Relaxed structures: Ge3Si

One point defect at a time was put into Ge3Si: Ge vacancy (site 2 of 6); Ge vacancy (site 5 of 6); Ge vacancy (site 6 of 6). The perfect cell has 32 atoms. Its lattice was held, and the atoms relaxed.

A neutral Ge vacancy (site 2 of 6) in Ge3Si (P3m1), 32-atom cell, relaxed in PBEsol (GPAW):
{"group": "P3m1", "cell": {"a": 7.92, "c": 13.051}, "sites": [["Ge", "1a", 0, 0, 0.4442], ["Ge", "1a", 0, 0, 0.7814], ["Ge", "1c", "2/3", "1/3", 0.0283], ["Ge", "1c", "2/3", "1/3", 0.2194], ["Ge", "1c", "2/3", "1/3", 0.536], ["Ge", "3d", 0.001, 0.5005, 0.7821], ["Ge", "3d", 0.0059, 0.503, 0.2777], ["Ge", "3d", 0.1467, 0.2934, 0.2275], ["Ge", "3d", 0.163, 0.3261, 0.5301], ["Ge", "3d", 0.1652, 0.3304, 0.0341], ["Ge", "3d", 0.5001, 0.0003, 0.4675], ["Si", "1a", 0, 0, 0.967], ["Si", "1c", "2/3", "1/3", 0.7214], ["Si", "3d", 0.002, 0.501, 0.9701], ["Si", "3d", 0.1657, 0.3313, 0.7178]]}

A neutral Ge vacancy (site 5 of 6) in Ge3Si (P3m1), 32-atom cell, relaxed in PBEsol (GPAW):
{"group": "P3m1", "cell": {"a": 7.92, "c": 13.051}, "sites": [["Ge", "1a", 0, 0, 0.0262], ["Ge", "1a", 0, 0, 0.2153], ["Ge", "1b", "1/3", "2/3", 0.2827], ["Ge", "1b", "1/3", "2/3", 0.473], ["Ge", "1b", "1/3", "2/3", 0.7816], ["Ge", "3d", 0.2887, 0.1443, 0.4836], ["Ge", "3d", 0.3289, 0.1645, 0.2905], ["Ge", "3d", 0.3292, 0.1646, 0.7741], ["Ge", "3d", 0.5008, 0.0016, 0.0273], ["Ge", "3d", 0.5017, 0.0033, 0.2194], ["Ge", "3d", 0.5032, 0.0063, 0.5312], ["Si", "1a", 0, 0, 0.6999], ["Si", "1b", "1/3", "2/3", 0.9677], ["Si", "3d", 0.0021, 0.5011, 0.717], ["Si", "3d", 0.3312, 0.1656, 0.9629]]}

A neutral Ge vacancy (site 5 of 6) in Ge3Si (P3m1), 32-atom cell, relaxed in PBE (VASP):
{"group": "P3m1", "cell": {"a": 8.029, "c": 13.221}, "sites": [["Ge", "1a", 0, 0, 0.0254], ["Ge", "1a", 0, 0, 0.2151], ["Ge", "1b", "1/3", "2/3", 0.2826], ["Ge", "1b", "1/3", "2/3", 0.4733], ["Ge", "1b", "1/3", "2/3", 0.7813], ["Ge", "3d", 0.2945, 0.1472, 0.4817], ["Ge", "3d", 0.33, 0.165, 0.2889], ["Ge", "3d", 0.3315, 0.1658, 0.7752], ["Ge", "3d", 0.5004, 0.0008, 0.0262], ["Ge", "3d", 0.5012, 0.0024, 0.2185], ["Ge", "3d", 0.5027, 0.0054, 0.5324], ["Si", "1a", 0, 0, 0.7078], ["Si", "1b", "1/3", "2/3", 0.9667], ["Si", "3d", 0.0022, 0.5011, 0.7176], ["Si", "3d", 0.3316, 0.1658, 0.9636]]}

A neutral Ge vacancy (site 6 of 6) in Ge3Si (P3m1), 32-atom cell, relaxed in PBEsol (GPAW):
{"group": "P3m1", "cell": {"a": 7.92, "c": 13.051}, "sites": [["Ge", "1a", 0, 0, 0.2869], ["Ge", "1a", 0, 0, 0.4756], ["Ge", "1c", "2/3", "1/3", 0.0321], ["Ge", "1c", "2/3", "1/3", 0.2228], ["Ge", "1c", "2/3", "1/3", 0.5411], ["Ge", "3d", 0.0019, 0.501, 0.4763], ["Ge", "3d", 0.0033, 0.5017, 0.2852], ["Ge", "3d", 0.1519, 0.3038, 0.0217], ["Ge", "3d", 0.1652, 0.3303, 0.546], ["Ge", "3d", 0.1654, 0.3307, 0.2141], ["Ge", "3d", 0.5009, 0.0018, 0.7901], ["Si", "1a", 0, 0, 0.8024], ["Si", "1c", "2/3", "1/3", 0.7266], ["Si", "3d", 0.0031, 0.5016, 0.976], ["Si", "3d", 0.1624, 0.3249, 0.7342]]}

A neutral Ge vacancy (site 6 of 6) in Ge3Si (P3m1), 32-atom cell, relaxed in PBE (VASP):
{"group": "P3m1", "cell": {"a": 8.029, "c": 13.221}, "sites": [["Ge", "1a", 0, 0, 0.2851], ["Ge", "1a", 0, 0, 0.4753], ["Ge", "1c", "2/3", "1/3", 0.0339], ["Ge", "1c", "2/3", "1/3", 0.2242], ["Ge", "1c", "2/3", "1/3", 0.5416], ["Ge", "3d", 0.001, 0.5005, 0.4783], ["Ge", "3d", 0.0016, 0.5008, 0.2874], ["Ge", "3d", 0.1652, 0.3303, 0.5448], ["Ge", "3d", 0.1664, 0.3328, 0.0271], ["Ge", "3d", 0.1672, 0.3344, 0.2177], ["Ge", "3d", 0.5004, 0.0007, 0.7861], ["Si", "1a", 0, 0, 0.8004], ["Si", "1c", "2/3", "1/3", 0.726], ["Si", "3d", 0.1611, 0.3221, 0.7321], ["Si", "3d", 0.5013, 0.0025, 0.9705]]}
